YLuO3 (R32)

YLuO3 was derived from GaAlO3 (R32; itself made from Al2O3 by substitution) by replacing Al by Lu, then replacing Ga by Y.

VASP relaxed the cell in PBE, with PBE PAW potentials (O, Y_sv, Lu), a 520 eV cutoff, Gaussian smearing of 0.02 eV. That geometry also served for the hybrid r2SCANh (VASP) and r2SCAN (GPAW). A copy was also relaxed with the machine-learned potential MACE-MPA-0+D3(BJ).

Computing times, on virtual CPUs of a shared server
Method | k-points | One run
PBE (VASP) | 6×6×6 | not given
r2SCAN (GPAW) | 6×6×6 | 18 min on 8 CPUs
r2SCANh (VASP) | 3×3×3 | not given
MACE-MPA-0+D3(BJ) | n/a | under 1 s on 1 CPU
One run is the wall time to compute the 10-atom cell from scratch, at fixed geometry with those k-points, plus any analysis of its bands, orbitals and charges, which differs between methods.

The r2SCANh k-mesh misses a band edge, which was reached by a step of 0.08 eV along the PBE bands.

data_YLuO3
_symmetry_space_group_name_H-M 'R32'
_symmetry_Int_Tables_number 155
_cell_length_a 5.746
_cell_length_b 5.746
_cell_length_c 15.107
_cell_angle_alpha 90
_cell_angle_beta 90
_cell_angle_gamma 120
loop_
_atom_site_label
_atom_site_fract_x
_atom_site_fract_y
_atom_site_fract_z
O1 0 0.7018 0
O2 0 0.2901 0.5
Lu1 0 0 0.3928
Y1 0 0 0.1082

Y has 6 O at 2.23 to 2.37 Å; Lu has 6 O at 2.21 to 2.32 Å.

Property | Method and value
Band gap (eV) | PBE gives 4.29, r2SCANh gives 5.70, r2SCAN gives 4.84
Formation energy (eV/atom) | PBE gives −3.527, MACE-MPA-0+D3(BJ) gives −3.829
Volume per atom (Å³) | PBE gives 14.40, MACE-MPA-0+D3(BJ) gives 13.98
Bulk modulus (GPa) | MACE-MPA-0+D3(BJ) gives 149
Harmonic-mean electron mass (m_e) | PBE gives 0.428, r2SCAN gives 0.453
Highest TO phonon at Γ (cm⁻¹) | PBE gives 576, MACE-MPA-0+D3(BJ) gives 588

In PBE the gap is nearly direct; the valence edge is mainly O p; the conduction edge is mainly O s, Lu s and Y s.

At 0 K, PBE finds no imaginary vibration at the zone centre.